Orthorhombic Na2Sb2O3Se from first principles

This crystal was derived from Na2Bi2S3Se (Imm2; itself made from NaBiS2 by substitution) by replacing S by O, then replacing Bi by Sb.

How was it computed?
PBE: plane-wave DFT (VASP), gave the structure
mBJ: DFT with a model potential (VASP), at the PBE geometry
MACE-MPA-0: machine-learned potential, relaxed for itself

Computing times, on virtual CPUs of a shared server
Method | k-points | One run
PBE (VASP) | 7×7×7 | 4.7 min on 2 CPUs
mBJ (VASP) | 7×7×7 | 28 min on 2 CPUs
MACE-MPA-0 | n/a | under 1 s on 1 CPU
One run is the wall time to compute the 8-atom cell from scratch, at fixed geometry with those k-points, plus any analysis of its bands, orbitals and charges, which differs between methods.

A machine-learned potential finds that this structure, once disturbed, distorts and gains at least 150 meV per atom. In PBE, the conduction edge lies off the points of symmetry and was only roughly located, which at times puts the electron mass 10% or more off. In PBE, the valence edge lies off the points of symmetry and was only roughly located, which at times puts the hole mass 10% or more off.

What does the calculation predict?
Property | Method and value
Band gap (eV) | PBE gives 1.06, mBJ gives 1.59
Formation energy (eV/atom) | PBE gives −1.082, MACE-MPA-0 gives −1.213
Volume per atom (Å³) | PBE gives 20.13, MACE-MPA-0 gives 20.22
Harmonic-mean electron mass (m_e) | PBE gives 0.773
Harmonic-mean hole mass (m_e) | PBE gives 0.78

In PBE the gap is indirect; the valence edge is mainly Se p, O p and Sb s; the conduction edge is mainly Sb p.

What is known of its stability?
At 0 K, MACE-MPA-0 finds it unstable, with imaginary vibration at the zone centre (down to 322i cm⁻¹).

Where are the atoms?
The crystal is orthorhombic (Imm2). Its primitive cell in fractional coordinates:
a, b, c = 8.275, 8.275, 8.275 Å; α, β, γ = 147.95°, 147.49°, 46.3°
Na 0.9472 0.9472 0
Na 0.243 0.743 0.5
O 0.9181 0.4181 0.5
O 0.79 0.79 0
O 0.3083 0.3083 0
Se 0.5633 0.0633 0.5
Sb 0.7805 0.2805 0.5
Sb 0.4495 0.4495 0